Computed properties of Y4Po3Te (Pm-3m)

This crystal was built from YPo (Fm-3m) by replacing 25% of the Po by Te in an ordered pattern.

r2SCAN: meta-GGA DFT, gave the structure
HSE06: hybrid DFT, relaxed for itself
PBEsol: plane-wave DFT, relaxed for itself
r2SCAN+SOC: meta-GGA DFT, relaxed for itself

Computing times, on virtual CPUs of a shared AMD EPYC server
Method | k-points | One run
r2SCAN | 6×6×6 | 43 s on 1 CPU
PBEsol | 6×6×6 | 34 s on 1 CPU
r2SCAN+SOC | 6×6×6 | 1.7 min on 2 CPUs
HSE06 | 5×5×5 | 48 s on 8 CPUs
One run is the wall time to compute the 8-atom cell from scratch, at fixed geometry with those k-points, plus any analysis of its bands, orbitals and charges, which differs between methods.

r2SCAN: This metal's shear constants change too much with the k-mesh or smearing to give. Spin-orbit coupling splits the 6p bands of Po by 2 eV or more, so the gaps, masses and densities of states of a method without it are rough. HSE06 tends to make a metal's bands too wide and its moments too large, so a GGA is often nearer to measurement. The density of states is a broadened average over interpolated bands, and can be 20% or more from the value at the Fermi level itself.

data_Y4Po3Te
_symmetry_space_group_name_H-M 'Pm-3m'
_symmetry_Int_Tables_number 221
_cell_length_a 6.295
_cell_length_b 6.295
_cell_length_c 6.295
_cell_angle_alpha 90
_cell_angle_beta 90
_cell_angle_gamma 90
loop_
_atom_site_label
_atom_site_fract_x
_atom_site_fract_y
_atom_site_fract_z
Y1 0 0 0
Y2 0 0.5 0.5
Te1 0.5 0.5 0.5
Po1 0 0 0.5

Formation energy (eV/atom): r2SCAN gives −1.231, HSE06 gives −1.227, PBEsol gives −1.074, r2SCAN+SOC gives −1.130
Volume per atom (Å³): r2SCAN gives 31.18, HSE06 gives 30.75, PBEsol gives 29.94, r2SCAN+SOC gives 31.15
Bulk modulus (GPa): r2SCAN gives 59, HSE06 gives 60, PBEsol gives 62
Density of states within 0.4 eV of E_F (states/eV per atom): r2SCAN gives 0.60, HSE06 gives 0.65, PBEsol gives 0.60, r2SCAN+SOC gives 0.61

It has no band gap in r2SCAN, and the states at the Fermi level are mainly Y d. It has none in HSE06 either.

At 0 K, PBEsol finds it unstable, with imaginary vibration at the zone centre (down to 44i cm⁻¹).